Relaxed structures: Mg3ZnO4

Biaxial strain was applied to Mg3ZnO4 in the (0001) plane. Positive strain is tensile. The atoms and the rest of the lattice relaxed, so that the only stress is the imposed one.

Mg3ZnO4 (P-6m2), -0.75% biaxial strain in the (0001) plane, relaxed in r2SCAN (VASP):
{"group": "P-6m2", "cell": {"a": 3.45, "c": 8.489}, "sites": [["Mg", "1e", "2/3", "1/3", 0], ["Mg", "2h", "1/3", "2/3", 0.2494], ["O", "1c", "1/3", "2/3", 0], ["O", "1d", "1/3", "2/3", 0.5], ["O", "2i", "2/3", "1/3", 0.2461], ["Zn", "1f", "2/3", "1/3", 0.5]]}

Mg3ZnO4 (P-6m2), -0.75% biaxial strain in the (0001) plane, relaxed in PBEsol (Quantum ESPRESSO):
{"group": "P-6m2", "cell": {"a": 3.458, "c": 8.516}, "sites": [["Mg", "1e", "2/3", "1/3", 0], ["Mg", "2h", "1/3", "2/3", 0.2501], ["O", "1c", "1/3", "2/3", 0], ["O", "1d", "1/3", "2/3", 0.5], ["O", "2i", "2/3", "1/3", 0.2468], ["Zn", "1f", "2/3", "1/3", 0.5]]}

Mg3ZnO4 (P-6m2), -0.75% biaxial strain in the (0001) plane, relaxed in LAK (VASP):
{"group": "P-6m2", "cell": {"a": 3.464, "c": 8.553}, "sites": [["Mg", "1e", "2/3", "1/3", 0], ["Mg", "2h", "1/3", "2/3", 0.248], ["O", "1c", "1/3", "2/3", 0], ["O", "1d", "1/3", "2/3", 0.5], ["O", "2i", "2/3", "1/3", 0.2448], ["Zn", "1f", "2/3", "1/3", 0.5]]}

Mg3ZnO4 (P-6m2), -0.75% biaxial strain in the (0001) plane, relaxed in LDA (SIESTA):
{"group": "P-6m2", "cell": {"a": 3.434, "c": 8.433}, "sites": [["Mg", "1e", "2/3", "1/3", 0], ["Mg", "2h", "1/3", "2/3", 0.2511], ["O", "1c", "1/3", "2/3", 0], ["O", "1d", "1/3", "2/3", 0.5], ["O", "2i", "2/3", "1/3", 0.2479], ["Zn", "1f", "2/3", "1/3", 0.5]]}

Mg3ZnO4 (P-6m2), +0.75% biaxial strain in the (0001) plane, relaxed in r2SCAN (VASP):
{"group": "P-6m2", "cell": {"a": 3.503, "c": 8.395}, "sites": [["Mg", "1e", "2/3", "1/3", 0], ["Mg", "2h", "1/3", "2/3", 0.2499], ["O", "1c", "1/3", "2/3", 0], ["O", "1d", "1/3", "2/3", 0.5], ["O", "2i", "2/3", "1/3", 0.2466], ["Zn", "1f", "2/3", "1/3", 0.5]]}

Mg3ZnO4 (P-6m2), +0.75% biaxial strain in the (0001) plane, relaxed in PBEsol (Quantum ESPRESSO):
{"group": "P-6m2", "cell": {"a": 3.51, "c": 8.42}, "sites": [["Mg", "1e", "2/3", "1/3", 0], ["Mg", "2h", "1/3", "2/3", 0.2507], ["O", "1c", "1/3", "2/3", 0], ["O", "1d", "1/3", "2/3", 0.5], ["O", "2i", "2/3", "1/3", 0.2474], ["Zn", "1f", "2/3", "1/3", 0.5]]}

Mg3ZnO4 (P-6m2), +0.75% biaxial strain in the (0001) plane, relaxed in LAK (VASP):
{"group": "P-6m2", "cell": {"a": 3.516, "c": 8.452}, "sites": [["Mg", "1e", "2/3", "1/3", 0], ["Mg", "2h", "1/3", "2/3", 0.2487], ["O", "1c", "1/3", "2/3", 0], ["O", "1d", "1/3", "2/3", 0.5], ["O", "2i", "2/3", "1/3", 0.2454], ["Zn", "1f", "2/3", "1/3", 0.5]]}

Mg3ZnO4 (P-6m2), +0.75% biaxial strain in the (0001) plane, relaxed in LDA (SIESTA):
{"group": "P-6m2", "cell": {"a": 3.486, "c": 8.352}, "sites": [["Mg", "1e", "2/3", "1/3", 0], ["Mg", "2h", "1/3", "2/3", 0.2515], ["O", "1c", "1/3", "2/3", 0], ["O", "1d", "1/3", "2/3", 0.5], ["O", "2i", "2/3", "1/3", 0.2485], ["Zn", "1f", "2/3", "1/3", 0.5]]}

Mg3ZnO4 (P-6m2), +1.5% biaxial strain in the (0001) plane, relaxed in r2SCAN (VASP):
{"group": "P-6m2", "cell": {"a": 3.529, "c": 8.352}, "sites": [["Mg", "1e", "2/3", "1/3", 0], ["Mg", "2h", "1/3", "2/3", 0.2502], ["O", "1c", "1/3", "2/3", 0], ["O", "1d", "1/3", "2/3", 0.5], ["O", "2i", "2/3", "1/3", 0.2469], ["Zn", "1f", "2/3", "1/3", 0.5]]}

Mg3ZnO4 (P-6m2), +1.5% biaxial strain in the (0001) plane, relaxed in PBEsol (Quantum ESPRESSO):
{"group": "P-6m2", "cell": {"a": 3.536, "c": 8.375}, "sites": [["Mg", "1e", "2/3", "1/3", 0], ["Mg", "2h", "1/3", "2/3", 0.2509], ["O", "1c", "1/3", "2/3", 0], ["O", "1d", "1/3", "2/3", 0.5], ["O", "2i", "2/3", "1/3", 0.2476], ["Zn", "1f", "2/3", "1/3", 0.5]]}

Mg3ZnO4 (P-6m2), +1.5% biaxial strain in the (0001) plane, relaxed in LAK (VASP):
{"group": "P-6m2", "cell": {"a": 3.542, "c": 8.406}, "sites": [["Mg", "1e", "2/3", "1/3", 0], ["Mg", "2h", "1/3", "2/3", 0.249], ["O", "1c", "1/3", "2/3", 0], ["O", "1d", "1/3", "2/3", 0.5], ["O", "2i", "2/3", "1/3", 0.2457], ["Zn", "1f", "2/3", "1/3", 0.5]]}

Mg3ZnO4 (P-6m2), +1.5% biaxial strain in the (0001) plane, relaxed in LDA (SIESTA):
{"group": "P-6m2", "cell": {"a": 3.512, "c": 8.312}, "sites": [["Mg", "1e", "2/3", "1/3", 0], ["Mg", "2h", "1/3", "2/3", 0.2517], ["O", "1c", "1/3", "2/3", 0], ["O", "1d", "1/3", "2/3", 0.5], ["O", "2i", "2/3", "1/3", 0.2487], ["Zn", "1f", "2/3", "1/3", 0.5]]}

Mg3ZnO4 (P-6m2), +1.5% biaxial strain in the (0001) plane, other dimensions held, relaxed in r2SCAN (VASP):
{"group": "P-6m2", "cell": {"a": 3.529, "c": 8.44}, "sites": [["Mg", "1e", "2/3", "1/3", 0], ["Mg", "2h", "1/3", "2/3", 0.25], ["O", "1c", "1/3", "2/3", 0], ["O", "1d", "1/3", "2/3", 0.5], ["O", "2i", "2/3", "1/3", 0.2468], ["Zn", "1f", "2/3", "1/3", 0.5]]}

Mg3ZnO4 (P-6m2), +1.5% biaxial strain in the (0001) plane, other dimensions held, relaxed in PBEsol (Quantum ESPRESSO):
{"group": "P-6m2", "cell": {"a": 3.536, "c": 8.467}, "sites": [["Mg", "1e", "2/3", "1/3", 0], ["Mg", "2h", "1/3", "2/3", 0.2508], ["O", "1c", "1/3", "2/3", 0], ["O", "1d", "1/3", "2/3", 0.5], ["O", "2i", "2/3", "1/3", 0.2475], ["Zn", "1f", "2/3", "1/3", 0.5]]}

Mg3ZnO4 (P-6m2), +1.5% biaxial strain in the (0001) plane, other dimensions held, relaxed in LAK (VASP):
{"group": "P-6m2", "cell": {"a": 3.542, "c": 8.501}, "sites": [["Mg", "1e", "2/3", "1/3", 0], ["Mg", "2h", "1/3", "2/3", 0.2488], ["O", "1c", "1/3", "2/3", 0], ["O", "1d", "1/3", "2/3", 0.5], ["O", "2i", "2/3", "1/3", 0.2455], ["Zn", "1f", "2/3", "1/3", 0.5]]}

Mg3ZnO4 (P-6m2), +1.5% biaxial strain in the (0001) plane, other dimensions held, relaxed in LDA (SIESTA):
{"group": "P-6m2", "cell": {"a": 3.512, "c": 8.393}, "sites": [["Mg", "1e", "2/3", "1/3", 0], ["Mg", "2h", "1/3", "2/3", 0.2517], ["O", "1c", "1/3", "2/3", 0], ["O", "1d", "1/3", "2/3", 0.5], ["O", "2i", "2/3", "1/3", 0.2487], ["Zn", "1f", "2/3", "1/3", 0.5]]}
